Relaxed structures: MgHgS2

In MgHgS2, a fraction x of the Hg atoms was replaced by Cd. Every composition used one cell of 8 atoms with 2 of these sites, and the atoms and the lattice relaxed.

MgHgS2 (Cm), relaxed in r2SCAN (VASP):
{"group": "Cm", "cell": {"a": 13.595, "b": 4.114, "c": 7.047, "beta": 100.29}, "sites": [["Hg", "2a", 0.0035, 0.5, 0.506], ["Hg", "2a", 0.2496, 0.5, 0.2366], ["Mg", "2a", 0.0003, 0, 0.0005], ["Mg", "2a", 0.2537, 0, 0.7505], ["S", "2a", 0.057, 0.5, 0.1743], ["S", "2a", 0.0716, 0, 0.7052], ["S", "2a", 0.3115, 0, 0.4415], ["S", "2a", 0.3175, 0.5, 0.9193]]}

MgHgS2 (Cm), relaxed in mBEEF (VASP):
{"group": "Cm", "cell": {"a": 13.6, "b": 4.115, "c": 7.049, "beta": 100.26}, "sites": [["Hg", "2a", 0.0037, 0.5, 0.5048], ["Hg", "2a", 0.2497, 0.5, 0.2387], ["Mg", "2a", 0, 0, 0.9995], ["Mg", "2a", 0.2536, 0, 0.751], ["S", "2a", 0.0573, 0.5, 0.1735], ["S", "2a", 0.0712, 0, 0.7037], ["S", "2a", 0.3119, 0, 0.442], ["S", "2a", 0.3172, 0.5, 0.9206]]}

MgCdS2 (Cm), relaxed in mBEEF (VASP):
{"group": "Cm", "cell": {"a": 13.55, "b": 4.088, "c": 7.069, "beta": 100.12}, "sites": [["Cd", "2a", 0.0033, 0.5, 0.5008], ["Cd", "2a", 0.2502, 0.5, 0.2424], ["Mg", "2a", 0.0004, 0, 0.996], ["Mg", "2a", 0.2536, 0, 0.7522], ["S", "2a", 0.0581, 0.5, 0.173], ["S", "2a", 0.0705, 0, 0.6998], ["S", "2a", 0.3118, 0, 0.4444], ["S", "2a", 0.3168, 0.5, 0.9252]]}
